Relaxed structures: CaZn2Sb2

The outermost plane of Zn on both faces of a (10-11) film of CaZn2Sb2 was replaced by Mg, Cd or Sn. The film has 20 atoms in its cell. They relaxed, at the in-plane lattice that an earlier step gave it.

A (10-11) film of CaZn2Sb2, about 14 Å thick, relaxed in PBE:
20
Lattice="4.491 0 0 -2.2455 8.4264 0 0 0 25.4252" pbc="T T F"
Zn 0 6.603 7.213
Sb 2.246 7.993 7.151
Sb 0 4.021 7.603
Ca 2.246 1.73 7.69
Zn 2.246 5.077 8.722
Zn 2.246 8.395 9.85
Sb 2.246 1.291 10.767
Ca 0 3.61 10.955
Sb 2.246 5.921 11.26
Zn 0 7.229 11.991
Zn 2.246 1.774 13.434
Sb 0 3.082 14.165
Ca 2.246 5.393 14.47
Sb 0 7.712 14.659
Zn 0 0.608 15.575
Zn 0 3.926 16.704
Ca 0 7.273 17.736
Sb 2.246 4.982 17.822
Zn 2.246 2.4 18.212
Sb 0 1.01 18.274

A (10-11) film of CaZn2Sb2, about 14 Å thick, with Mg for the outermost Zn, relaxed in PBE:
20
Lattice="4.491 0 0 -2.2455 8.4264 0 0 0 24.1175" pbc="T T F"
Mg 0 6.58 6.15
Sb 2.246 8.094 6.462
Sb 0 4.024 7.044
Ca 2.246 1.797 7.054
Zn 2.246 5.334 7.956
Zn 2.246 8.356 9.202
Sb 2.246 1.251 10.097
Ca 0 3.595 10.297
Sb 2.246 5.9 10.604
Zn 0 7.2 11.368
Zn 2.246 1.803 12.75
Sb 0 3.102 13.514
Ca 2.246 5.408 13.821
Sb 0 7.751 14.02
Zn 0 0.647 14.915
Zn 0 3.668 16.161
Sb 2.246 4.979 17.073
Ca 0 7.206 17.064
Sb 0 0.908 17.656
Mg 2.246 2.423 17.967

A (10-11) film of CaZn2Sb2, about 14 Å thick, with Cd for the outermost Zn, relaxed in PBE:
20
Lattice="4.491 0 0 -2.2455 8.4264 0 0 0 24.1175" pbc="T T F"
Sb 2.246 8.21 6.299
Cd 0 6.622 6.446
Ca 2.246 1.742 7.002
Sb 0 3.949 7.021
Zn 2.246 4.85 8.189
Zn 0 0.016 9.038
Sb 2.246 1.283 10.082
Ca 0 3.592 10.385
Sb 2.246 5.996 10.563
Zn 0 7.262 11.359
Zn 2.246 1.741 12.759
Sb 0 3.006 13.554
Ca 2.246 5.411 13.733
Sb 0 7.72 14.036
Zn 0 0.561 15.079
Zn 0 4.152 15.928
Sb 2.246 5.054 17.096
Ca 0 7.261 17.115
Cd 2.246 2.381 17.672
Sb 0 0.792 17.819

A (10-11) film of CaZn2Sb2, about 14 Å thick, with Sn for the outermost Zn, relaxed in PBE:
20
Lattice="4.491 0 0 -2.2455 8.4264 0 0 0 24.1175" pbc="T T F"
Sn 0 6.5 5.238
Sb 2.246 7.984 6.534
Ca 2.246 1.854 7.001
Sb 0 4.136 7.061
Zn 2.246 5.436 7.967
Zn 2.246 8.308 9.247
Sb 2.246 1.25 10.044
Ca 0 3.625 10.261
Sb 2.246 5.898 10.66
Zn 0 7.209 11.415
Zn 2.246 1.794 12.703
Sb 0 3.105 13.457
Ca 2.246 5.378 13.857
Sb 0 7.753 14.074
Zn 0 0.695 14.87
Zn 0 3.567 16.151
Sb 2.246 4.867 17.056
Ca 0 7.149 17.117
Sb 0 1.019 17.584
Sn 2.246 2.503 18.88
